Relaxed structures: SnGeO2

One point defect at a time was put into SnGeO2: Sn-on-Ge antisite; Ge-on-Sn antisite; O interstitial. The perfect cell has 32 atoms. Its lattice was held, and the atoms relaxed.

A neutral Sn-on-Ge antisite in SnGeO2 (P4/nmm), 32-atom cell, relaxed in rev-vdW-DF2 (VASP):
{"group": "P4mm", "cell": {"a": 7.459, "c": 9.223}, "sites": [["Ge", "1a", 0, 0, 0.6082], ["Ge", "2c", 0, 0.5, 0.6043], ["Ge", "4d", 0.2467, 0.2467, 0.3901], ["O", "4e", 0, 0.2467, 0.4995], ["O", "4e", 0, 0.2496, 0.0017], ["O", "4f", 0.2419, 0.5, 0.4945], ["O", "4f", 0.2497, 0.5, 0.001], ["Sn", "1a", 0, 0, 0.1321], ["Sn", "1b", 0.5, 0.5, 0.1312], ["Sn", "1b", 0.5, 0.5, 0.6231], ["Sn", "2c", 0, 0.5, 0.1317], ["Sn", "4d", 0.2492, 0.2492, 0.8716]]}

A neutral Ge-on-Sn antisite in SnGeO2 (P4/nmm), 32-atom cell, relaxed in rev-vdW-DF2 (VASP):
{"group": "P4mm", "cell": {"a": 7.459, "c": 9.223}, "sites": [["Ge", "1a", 0, 0, 0.3938], ["Ge", "1a", 0, 0, 0.8873], ["Ge", "1b", 0.5, 0.5, 0.393], ["Ge", "2c", 0, 0.5, 0.3934], ["Ge", "4d", 0.2499, 0.2499, 0.6083], ["O", "4e", 0, 0.2431, 0.9956], ["O", "4e", 0, 0.2498, 0.501], ["O", "4f", 0.2475, 0.5, 0.0001], ["O", "4f", 0.25, 0.5, 0.5002], ["Sn", "1b", 0.5, 0.5, 0.8702], ["Sn", "2c", 0, 0.5, 0.867], ["Sn", "4d", 0.2482, 0.2482, 0.1285]]}
